Ag11CuSn4 (Pmm2)

The starting structure is that of Ag3Sn (Pmmn), with 1/12 of the Ag replaced by Cu in one ordered arrangement.

Method
VASP relaxed the cell in PBE, with PBE PAW potentials (Cu, Ag, Sn_d), a 500 eV cutoff, Gaussian smearing of 0.1 eV. A copy was also relaxed with the machine-learned potential SevenNet-l3i5.

Computing times, on virtual CPUs of a shared server
Method | k-points | One run
PBE (VASP) | 7×5×3 | not given
r2SCAN+D3(BJ) (GPAW) | 7×5×3 | 5.9 min on 8 CPUs
SevenNet-l3i5 | n/a | under 1 s on 1 CPU
One run is the wall time to compute the 16-atom cell from scratch, at fixed geometry with those k-points, plus any analysis of its bands, orbitals and charges, which differs between methods.

The density of states is a broadened average over interpolated bands, and can be 20% or more from the value at the Fermi level itself.

Structure
data_Ag11CuSn4
_symmetry_space_group_name_H-M 'Pmm2'
_symmetry_Int_Tables_number 25
_cell_length_a 4.796
_cell_length_b 6.057
_cell_length_c 10.491
_cell_angle_alpha 90
_cell_angle_beta 90
_cell_angle_gamma 90
loop_
_atom_site_label
_atom_site_fract_x
_atom_site_fract_y
_atom_site_fract_z
Cu1 0.5 0 0.8362
Ag1 0.5 0 0.3386
Ag2 0 0.5 0.1589
Ag3 0 0.2509 0.4201
Ag4 0.5 0.2448 0.076
Ag5 0 0.5 0.6629
Ag6 0 0.244 0.9158
Ag7 0.5 0.2462 0.5857
Sn1 0 0 0.1684
Sn2 0.5 0.5 0.3322
Sn3 0 0 0.6739
Sn4 0.5 0.5 0.8338

Properties
Property | PBE | SevenNet-l3i5
Formation energy (eV/atom) | −0.006 | −0.005
Bulk modulus (GPa) | n/a | 82
Density of states within 0.4 eV of E_F (states/eV per atom) | 0.26 | n/a

Stability
At 0 K, SevenNet-l3i5 finds no imaginary vibration in a supercell of 64 atoms.